Computed properties of TaMoReS6 (Cm)

The starting structure is that of MoS2 (R3m), with 1/3 of the Mo replaced by Re and 1/3 of the Mo replaced by Ta in one ordered arrangement.

Structure relaxed by HSE06+D3 in the program VASP. Relaxed separately: r2SCAN+D3(BJ) (VASP) and the machine-learned potential PET-OMAD-S+D3(BJ).

Computing times, on virtual CPUs of a shared Intel Xeon server
Method | k-points | One run
HSE06+D3 (VASP) | 4×4×4 | not given
r2SCAN+D3(BJ) (VASP) | 9×9×9 | not given
PET-OMAD-S+D3(BJ) | n/a | under 1 s on 1 CPU
PBEsol+DMFT (w2dynamics) | 12×12×12 | 14 min on 16 CPUs
One run is the wall time to compute the 9-atom cell from scratch, at fixed geometry with those k-points, plus any analysis of its bands, orbitals and charges, which differs between methods. Semilocal runs correct the energies, forces and stresses of HSE06+D3 (VASP) for a coarse k-mesh, and a single run's time leaves them out. DMFT's k-points and times are for primitive cells, which can have fewer atoms, and one run covers its bands and all the iterations of its loop.

Spin-orbit coupling is left out of the properties listed below, though the crystal holds Re. The formation energy's elemental references include the S8 molecule. HSE06+D3 (VASP): In tests on layered crystals, this functional mostly had a layer's own lattice within 1%, but put the layers 2 to 3% too far apart. The HSE06+D3 k-mesh is coarse, which can put its gap about 0.1 eV off.

The crystal is monoclinic (Cm). Its primitive cell in JSON:
{"lattice_angstrom": [[0.0, -3.1622, 0.0], [-6.3579, 1.5811, -0.0301], [-1.1664, 1.5811, -8.1218]], "species": ["S", "S", "S", "S", "S", "S", "Mo", "Ta", "Re"], "fractional": [[0.2191, 0.2412, 0.197], [0.0044, 0.7577, 0.2511], [0.8846, 0.2488, 0.5204], [0.663, 0.7487, 0.5773], [0.5565, 0.249, 0.864], [0.336, 0.7507, 0.9214], [0.0015, 0.0001, 0.0028], [0.3337, 0.9989, 0.6685], [0.6652, 0.9989, 0.3314]]}

Method | Band gap (eV) | Formation energy (eV/atom) | Volume per atom (Å³) | Bulk modulus (GPa)
HSE06+D3 | 1.15 | n/a | 18.13 | n/a
r2SCAN+D3(BJ) | 0.56 | −1.047 | 18.12 | n/a
PET-OMAD-S+D3(BJ) | n/a | −1.027 | 16.48 | 73

In HSE06+D3 the gap is indirect; the valence edge is mainly Mo d, S p and Ta d. BEEF-vdW in the program VASP disagrees on the volume per atom, giving 19.77 Å³. Dynamical mean-field theory (PBEsol+DMFT in w2dynamics; U = 3.2 eV and J = 0.53 eV on Mo d; a static U of 3 eV on S p) describes the paramagnet at 600 K. Such results depend on U and J, and a gap is typically 0.6 eV off. The paramagnet is an insulator, whose states are 25% Mo d just below the gap and 19% just above. It has a gap of about 0.7 eV and no large unscreened d moment.

At 0 K, PET-OMAD-S+D3(BJ) finds no imaginary vibration in a supercell of 72 atoms.